Trigonal AgInTe2 from first principles

The starting structure is that of HgTe (F-43m), with Hg replaced by equal parts of Ag and In in one ordered arrangement.

Method
PBEsol: plane-wave DFT (Quantum ESPRESSO), gave the structure
PET-OMAD-S: machine-learned potential, relaxed for itself
r2SCAN+D3(BJ): meta-GGA DFT (GPAW), at the PBEsol geometry

Computing times, on virtual CPUs of a shared server
Method | k-points | One run
PBEsol (Quantum ESPRESSO) | 10×10×10 | 6.5 min on 8 CPUs
r2SCAN+D3(BJ) (GPAW) | 10×10×10 | not given
PET-OMAD-S | n/a | under 1 s on 1 CPU
One run is the wall time to compute the 4-atom cell from scratch, at fixed geometry with those k-points, plus any analysis of its bands, orbitals and charges, which differs between methods.

The density of states is a broadened average over interpolated bands, and can be 20% or more from the value at the Fermi level itself. The Fermi velocity is from interpolated bands, which at times puts it 10 to 20% too low.

Structure
data_AgInTe2
_symmetry_space_group_name_H-M 'R3m'
_symmetry_Int_Tables_number 160
_cell_length_a 4.578
_cell_length_b 4.578
_cell_length_c 21.984
_cell_angle_alpha 90
_cell_angle_beta 90
_cell_angle_gamma 120
loop_
_atom_site_label
_atom_site_fract_x
_atom_site_fract_y
_atom_site_fract_z
Ag1 0 0 0.9905
In1 0 0 0.5079
Te1 0 0 0.1196
Te2 0 0 0.6321

Properties
Formation energy (eV/atom): PBEsol gives −0.157, PET-OMAD-S gives −0.162
Volume per atom (Å³): PBEsol gives 33.25, PET-OMAD-S gives 33.30
Bulk modulus (GPa): PET-OMAD-S gives 40
Density of states at E_F (states/eV per atom): PBEsol gives 0.19, r2SCAN+D3(BJ) gives 0.12
Mean Fermi velocity (10⁵ m/s): PBEsol gives 3.9

It has no band gap in PBEsol.

Experiment
A sample of this composition has been made, with a cell that fits I-42d (Guehne et al., 2022).

Stability
At 0 K, PET-OMAD-S finds no imaginary vibration in a supercell of 32 atoms.